Relaxed structures: Cd2SeTe

In Cd2SeTe, every Cd atom was replaced by Zn, Hg or Pb. Each began in the structure of Cd2SeTe, and the atoms and the lattice relaxed within its symmetry.

Hg2SeTe (P3m1), held on the lattice of Cd2SeTe, relaxed in PBEsol (VASP):
{"group": "P3m1", "cell": {"a": 4.448, "c": 7.279}, "sites": [["Hg", "1a", 0, 0, 0.4853], ["Hg", "1b", "1/3", "2/3", 0.0129], ["Se", "1a", 0, 0, 0.1222], ["Te", "1b", "1/3", "2/3", 0.6276]]}
